Crystal record: Cs3Mn2O2F7 (C2/c)

The starting structure is that of Cs3V2O2F7 (C2/c), with V replaced by Mn.

Method
VASP relaxed the atoms and the lattice in PBE+U, with PBE PAW potentials (O, F, Mn_pv, Cs_sv), a 520 eV cutoff, Gaussian smearing of 0.05 eV, U = 3.9 eV on Mn d and 4×4×2 k-points along the computed cell's own vectors. r2SCAN was run once at that geometry, with no U, from the same starting spins. The spins are collinear and spin–orbit coupling is left out, so no moment has an orbital part. An atom's moment is the part within a sphere round it, so the atoms' moments needn't add up to the cell's. In a test, such moments on V to Ni lay typically 0.2 to 0.4 μB from measured ordered moments. In a test, a search of spin orders like the one below ended with antiparallel spins for three in four known antiferromagnets, and with parallel ones for seven in eight ferromagnets.

Computing times, on virtual CPUs of a shared Intel Xeon server
Method | k-points | Work | Runs | Total CPU time
PBE+U (VASP) | 4×4×2 | 1 cell of 28 atoms, relaxed | 4 | 6.5 h
r2SCAN (VASP) | 4×4×2 | 1 cell of 28 atoms, fixed geometry | 1 | 4.9 h
A total includes any relaxation, mostly from another method's geometry, and further runs for band edges, spin states, other properties or references, whose cells and meshes can differ.

The PBE+U formation energy is against the pure elements, each relaxed by the same method but with no U on Mn. It includes the fitted corrections of Wang et al. (2021) that the Materials Project uses: −0.687 eV for each O, −0.462 eV for each F and −1.668 eV for each Mn. In a test on known compounds, such values lay typically 0.05 eV per atom from measured enthalpies, and over 0.18 in one case of ten. It doesn't show whether the crystal is stable against other compounds.

Structure
The crystal is monoclinic, C2/c (No. 15), with a = 6.413 Å, b = 11.034 Å, c = 15.512 Å, β = 92.5°. These and the sites are of the conventional cell, and the computed one has 28 atoms.

Element | Site | Position | Spin moment in PBE+U (μB) | Spin moment in r2SCAN (μB)
O | 8f | 0.2260, 0.0794, 0.3976 | 0.07 | 0.23
F | 8f | 0.3014, 0.4397, 0.2453 | 0.00 | 0.01
F | 4e | 0, 0.1388, 1/4 | 0.00 | 0.01
F | 8f | 0.1965, 0.0770, 0.1018 | 0.00 | 0.02
F | 8f | 0.4877, 0.3642, 0.1003 | −0.01 | 0.02
Mn | 8f | 0.0251, 0.0099, 0.3437 | 2.83 | 2.58
Cs | 4e | 0, 0.6716, 1/4 | 0.00 | 0.00
Cs | 8f | 0.0131, 0.3390, 0.4342 | 0.00 | 0.00

Results
Net spin moment of the 28-atom cell: PBE+U gives 12.00 μB, r2SCAN gives 12.00 μB
Formation energy: PBE+U gives −2.553 eV/atom
Volume: PBE+U gives 19.58 Å³ per atom

In PBE+U the state given has parallel spins, and a gap at the computed k-points. Its spins started with sizes of 5 μB on Mn. The crystal was first relaxed from a start with parallel spins, and two other patterns of signs were then tried at that geometry. The first state is the one given. The nearest other had antiparallel spins that cancel, and lay within 1 meV per atom of Mn of it, above or below. So small a difference leaves the true order open. The relaxation kept the symmetry of the atoms and their starting spins. Any distortions of under 0.02 Å were then averaged out.